Relaxed structures: SrTiO3

A uniaxial stress strained SrTiO3 along [100]. Positive strain is tensile. Indices refer to the conventional cell of the ordered crystal (I4/mcm). On the cubic axes of the simpler crystal in which Ti and Sr aren't told apart, [100] is of the type <110>. The atoms and the rest of the lattice relaxed, so that the only stress is the imposed one.

SrTiO3 (I4/mcm), -1% uniaxial strain along [100], relaxed in r2SCAN:
{"group": "Ibam", "cell": {"a": 5.463, "b": 5.527, "c": 7.851}, "sites": [["O", "4a", 0, 0, 0.25], ["O", "8j", 0.2299, 0.27, 0.5], ["Sr", "4b", 0, 0.5, 0.25], ["Ti", "4c", 0, 0, 0]]}

SrTiO3 (I4/mcm), -1% uniaxial strain along [100], relaxed in PBEsol:
{"group": "Ibam", "cell": {"a": 5.432, "b": 5.497, "c": 7.832}, "sites": [["O", "4a", 0, 0, 0.25], ["O", "8j", 0.2228, 0.277, 0], ["Sr", "4b", 0, 0.5, 0.25], ["Ti", "4c", 0, 0, 0]]}

SrTiO3 (I4/mcm), +1% uniaxial strain along [100], relaxed in r2SCAN:
{"group": "Ibam", "cell": {"a": 5.509, "b": 5.573, "c": 7.805}, "sites": [["O", "4a", 0, 0, 0.25], ["O", "8j", 0.2367, 0.2632, 0], ["Sr", "4b", 0, 0.5, 0.25], ["Ti", "4c", 0, 0, 0]]}

SrTiO3 (I4/mcm), +1% uniaxial strain along [100], relaxed in PBEsol:
{"group": "Ibam", "cell": {"a": 5.477, "b": 5.542, "c": 7.787}, "sites": [["O", "4a", 0, 0, 0.25], ["O", "8j", 0.2278, 0.2721, 0], ["Sr", "4b", 0, 0.5, 0.25], ["Ti", "4c", 0, 0, 0]]}

SrTiO3 (I4/mcm), +2% uniaxial strain along [100], relaxed in r2SCAN:
{"group": "Ibam", "cell": {"a": 5.5, "b": 5.628, "c": 7.783}, "sites": [["O", "4a", 0, 0, 0.25], ["O", "8j", 0.2412, 0.2587, 0], ["Sr", "4b", 0, 0.5, 0.25], ["Ti", "4c", 0, 0, 0]]}

SrTiO3 (I4/mcm), +2% uniaxial strain along [100], relaxed in PBEsol:
{"group": "Ibam", "cell": {"a": 5.467, "b": 5.597, "c": 7.767}, "sites": [["O", "4a", 0, 0, 0.25], ["O", "8j", 0.2299, 0.2699, 0], ["Sr", "4b", 0, 0.5, 0.25], ["Ti", "4c", 0, 0, 0]]}

SrTiO3 (I4/mcm), +2% uniaxial strain along [100], other dimensions held, relaxed in r2SCAN:
{"group": "Ibam", "cell": {"a": 5.518, "b": 5.628, "c": 7.826}, "sites": [["O", "4a", 0, 0, 0.25], ["O", "8j", 0.24, 0.26, 0], ["Sr", "4b", 0, 0.5, 0.25], ["Ti", "4c", 0, 0, 0]]}

SrTiO3 (I4/mcm), +2% uniaxial strain along [100], other dimensions held, relaxed in PBEsol:
{"group": "Ibam", "cell": {"a": 5.487, "b": 5.597, "c": 7.809}, "sites": [["O", "4a", 0, 0, 0.25], ["O", "8j", 0.23, 0.2699, 0], ["Sr", "4b", 0, 0.5, 0.25], ["Ti", "4c", 0, 0, 0]]}
